ZrNbSi2P2 (P4mm)

This crystal was built from ZrNbSi2As2 (P4mm) by replacing As by P.

How was it computed?
We optimised the atoms and lattice with plane-wave PBEsol in VASP, keeping the symmetry. We then ran the hybrid HSE06 (VASP) on the result. For comparison we relaxed it with the machine-learned potential PET-OMAD-S and MS-PBEl (VASP).

Computing times, on virtual CPUs of a shared Intel Xeon server
Method | k-points | One run
PBEsol (VASP) | 10×10×5 | 49 s on 1 CPU
MS-PBEl (VASP) | 10×10×5 | 2.2 min on 1 CPU
HSE06 (VASP) | 10×10×4 | 5.9 min on 16 CPUs
M06-SX (VASP) | 10×10×4 | 7.3 min on 16 CPUs
PET-OMAD-S | n/a | under 1 s on 1 CPU
One run is the wall time to compute the 6-atom cell from scratch, at fixed geometry with those k-points, plus any analysis of its bands, orbitals and charges, which differs between methods. HSE06 (VASP) takes its exact exchange from every second k-point along each axis. M06-SX (VASP) takes its exact exchange from every second k-point along each axis.

The formation energy's elemental references include orthorhombic P. HSE06 tends to make a metal's bands too wide and its moments too large, so a GGA is often nearer to measurement. MS-PBEl is a meta-GGA “made simple”, meant for molecules on metals. The density of states is a broadened average over interpolated bands, and can be 20% or more from the value at the Fermi level itself.

Where are the atoms?
The crystal is tetragonal (P4mm). Its primitive cell in extended XYZ format, in Å:
6
Lattice="3.4431 0 0 0 3.4431 0 0 0 7.9522" pbc="T T T"
Si 1.722 0 5.824
Si 0 1.722 5.824
P 0 0 2.79
P 1.722 1.722 1.136
Zr 0 0 0.081
Nb 1.722 1.722 3.767

What does the calculation predict?
Property | Method and value
Formation energy (eV/atom) | PBEsol gives −0.844, PET-OMAD-S gives −0.856, MS-PBEl gives −0.708
Volume per atom (Å³) | PBEsol gives 15.71, PET-OMAD-S gives 15.75, MS-PBEl gives 16.07
Bulk modulus (GPa) | PBEsol gives 160, PET-OMAD-S gives 144
Density of states at E_F (states/eV per atom) | PBEsol gives 0.24, HSE06 gives 0.17, MS-PBEl gives 0.22
Shear modulus (GPa) | PBEsol gives 82, PET-OMAD-S gives 91
Debye temperature from elasticity (K) | PBEsol gives 521, PET-OMAD-S gives 544
Highest phonon at Γ (cm⁻¹) | PBEsol gives 428, PET-OMAD-S gives 411

It has no band gap in PBEsol, and the states at the Fermi level are mainly Nb d and Zr d. It has none in HSE06 or M06-SX either.

What is known of its stability?
At 0 K, PBEsol finds no imaginary vibration at the zone centre.